Relaxed structures: LaLuO3

A uniaxial stress strained LaLuO3 along [0001]. Positive strain is tensile. Indices refer to the conventional cell of the ordered crystal (P3m1). The atoms and the rest of the lattice relaxed, so that the only stress is the imposed one.

LaLuO3 (P3m1), -1% uniaxial strain along [0001], relaxed in PBEsol (VASP):
{"group": "P3m1", "cell": {"a": 3.757, "c": 5.814}, "sites": [["La", "1a", 0, 0, 0.7748], ["Lu", "1c", "2/3", "1/3", 0.2639], ["O", "1a", 0, 0, 0.3276], ["O", "1b", "1/3", "2/3", 0.0028], ["O", "1c", "2/3", "1/3", 0.631]]}

LaLuO3 (P3m1), -1% uniaxial strain along [0001], relaxed in r2SCAN (VASP):
{"group": "P3m1", "cell": {"a": 3.774, "c": 5.885}, "sites": [["La", "1a", 0, 0, 0.7737], ["Lu", "1c", "2/3", "1/3", 0.2643], ["O", "1a", 0, 0, 0.3281], ["O", "1b", "1/3", "2/3", 0.0039], ["O", "1c", "2/3", "1/3", 0.63]]}

LaLuO3 (P3m1), +1% uniaxial strain along [0001], relaxed in PBEsol (VASP):
{"group": "P3m1", "cell": {"a": 3.739, "c": 5.931}, "sites": [["La", "1a", 0, 0, 0.7743], ["Lu", "1c", "2/3", "1/3", 0.2659], ["O", "1a", 0, 0, 0.3292], ["O", "1b", "1/3", "2/3", 0.0018], ["O", "1c", "2/3", "1/3", 0.6288]]}

LaLuO3 (P3m1), +1% uniaxial strain along [0001], relaxed in r2SCAN (VASP):
{"group": "P3m1", "cell": {"a": 3.757, "c": 6.004}, "sites": [["La", "1a", 0, 0, 0.7734], ["Lu", "1c", "2/3", "1/3", 0.2663], ["O", "1a", 0, 0, 0.3295], ["O", "1b", "1/3", "2/3", 0.0028], ["O", "1c", "2/3", "1/3", 0.6281]]}

LaLuO3 (P3m1), +2% uniaxial strain along [0001], relaxed in PBEsol (VASP):
{"group": "P3m1", "cell": {"a": 3.731, "c": 5.99}, "sites": [["La", "1a", 0, 0, 0.7742], ["Lu", "1c", "2/3", "1/3", 0.2669], ["O", "1a", 0, 0, 0.3298], ["O", "1b", "1/3", "2/3", 0.0012], ["O", "1c", "2/3", "1/3", 0.6279]]}

LaLuO3 (P3m1), +2% uniaxial strain along [0001], relaxed in r2SCAN (VASP):
{"group": "P3m1", "cell": {"a": 3.748, "c": 6.064}, "sites": [["La", "1a", 0, 0, 0.7734], ["Lu", "1c", "2/3", "1/3", 0.2673], ["O", "1a", 0, 0, 0.3299], ["O", "1b", "1/3", "2/3", 0.0022], ["O", "1c", "2/3", "1/3", 0.6272]]}

LaLuO3 (P3m1), +2% uniaxial strain along [0001], other dimensions held, relaxed in PBEsol (VASP):
{"group": "P3m1", "cell": {"a": 3.748, "c": 5.99}, "sites": [["La", "1a", 0, 0, 0.7745], ["Lu", "1c", "2/3", "1/3", 0.2678], ["O", "1a", 0, 0, 0.3292], ["O", "1b", "1/3", "2/3", 0.0002], ["O", "1c", "2/3", "1/3", 0.6284]]}

LaLuO3 (P3m1), +2% uniaxial strain along [0001], other dimensions held, relaxed in r2SCAN (VASP):
{"group": "P3m1", "cell": {"a": 3.766, "c": 6.064}, "sites": [["La", "1a", 0, 0, 0.7735], ["Lu", "1c", "2/3", "1/3", 0.268], ["O", "1a", 0, 0, 0.3295], ["O", "1b", "1/3", "2/3", 0.0014], ["O", "1c", "2/3", "1/3", 0.6276]]}
